Relaxed structures: MnTe

A uniaxial stress strained MnTe along [010]. Positive strain is tensile. The atoms and the rest of the lattice relaxed, so that the only stress is the imposed one.

MnTe (Cmc21), spin-polarized, relaxed in PBEsol (VASP):
{"group": "Cmc2_1", "cell": {"a": 4.379, "b": 7.384, "c": 7.182}, "sites": [["Mn", "4a", 0, 0.3336, 0.9929], ["Te", "4a", 0, 0.3296, 0.6221]]}

MnTe (Cmc21), -0.75% uniaxial strain along [010], spin-polarized, relaxed in PBEsol (VASP):
{"group": "Cmc2_1", "cell": {"a": 4.393, "b": 7.322, "c": 7.202}, "sites": [["Mn", "4a", 0, 0.3335, 0.9924], ["Te", "4a", 0, 0.3278, 0.6226]]}

MnTe (Cmc21), +0.75% uniaxial strain along [010], spin-polarized, relaxed in PBEsol (VASP):
{"group": "Cmc2_1", "cell": {"a": 4.371, "b": 7.433, "c": 7.166}, "sites": [["Mn", "4a", 0, 0.3319, 0.5066], ["Te", "4a", 0, 0.3326, 0.8784]]}

MnTe (Cmc21), +1.5% uniaxial strain along [010], spin-polarized, relaxed in PBEsol (VASP):
{"group": "Cmc2_1", "cell": {"a": 4.357, "b": 7.488, "c": 7.149}, "sites": [["Mn", "4a", 0, 0.3321, 0.5061], ["Te", "4a", 0, 0.3341, 0.8789]]}

MnTe (Cmc21), +1.5% uniaxial strain along [010], other dimensions held, spin-polarized, relaxed in PBEsol (VASP):
{"group": "Cmc2_1", "cell": {"a": 4.382, "b": 7.488, "c": 7.184}, "sites": [["Mn", "4a", 0, 0.3319, 0.5063], ["Te", "4a", 0, 0.3333, 0.8787]]}
